Crystal record: Ta2NbVN4 (P-6m2)

The starting structure is that of TaN (P-6m2), with 1/4 of the Ta replaced by Nb and 1/4 of the Ta replaced by V in one ordered arrangement.

Method
We optimised the atoms and lattice with plane-wave r2SCAN in our DFT code, keeping the symmetry. For comparison we relaxed it with PBEsol (our DFT code) and the machine-learned potential SevenNet-0.

Computing times, on virtual CPUs of a shared AMD EPYC server
Method | k-points | One run
r2SCAN (our DFT code) | 9×9×2 | 22 s on 1 CPU
r2SCAN (VASP) | 9×9×2 | not given
PBEsol (our DFT code) | 9×9×2 | 13 s on 1 CPU
MS-B86bl (VASP) | 9×9×2 | not given
r2SCAN+rVV10 (our DFT code) | 9×9×2 | 13 s on 1 CPU
HSE06 (VASP) | 5×5×1 | not given
SevenNet-0 | n/a | under 1 s on 1 CPU
PBEsol+DMFT (w2dynamics) | 14×14×4 | not given
One run is the wall time to compute the 8-atom cell from scratch, at fixed geometry with those k-points, plus any analysis of its bands, orbitals and charges, which differs between methods. DMFT's k-points and times are for primitive cells, which can have fewer atoms, and one run covers its bands and all the iterations of its loop.

Structure
The crystal is hexagonal (P-6m2). Its primitive cell in JSON:
{"lattice_angstrom": [[2.9026, 0.0, 0.0], [-1.4513, 2.5137, 0.0], [0.0, 0.0, 11.279]], "species": ["N", "N", "N", "N", "V", "Nb", "Ta", "Ta"], "fractional": [[0.6667, 0.3333, 0.6293], [0.6667, 0.3333, 0.8841], [0.6667, 0.3333, 0.1159], [0.6667, 0.3333, 0.3707], [0.0, 0.0, 0.0], [0.0, 0.0, 0.5], [0.0, 0.0, 0.757], [0.0, 0.0, 0.243]]}

Stability
At 0 K, PBEsol finds no imaginary vibration at the zone centre.

Properties
Property | Method and value
Formation energy (eV/atom) | r2SCAN gives −1.299, PBEsol gives −1.302, SevenNet-0 gives −0.950
Volume per atom (Å³) | r2SCAN gives 10.29, PBEsol gives 10.13, SevenNet-0 gives 10.65
Bulk modulus (GPa) | PBEsol gives 348, SevenNet-0 gives 332
Shear modulus (GPa) | PBEsol gives 246, SevenNet-0 gives 119
Debye temperature from elasticity (K) | PBEsol gives 703, SevenNet-0 gives 501

It has no band gap in r2SCAN. Dynamical mean-field theory (PBEsol+DMFT in w2dynamics; U = 3.1 eV and J = 0.48 eV on Nb d; U = 5.8 eV and J = 0.64 eV on V d; a static U of 6 eV on N p) describes the paramagnet at 600 K. Such results depend on U and J, and some true Mott insulators stay metals. The paramagnet is a semimetal, or has a gap too narrow to survive at this temperature. It has no large unscreened d moment.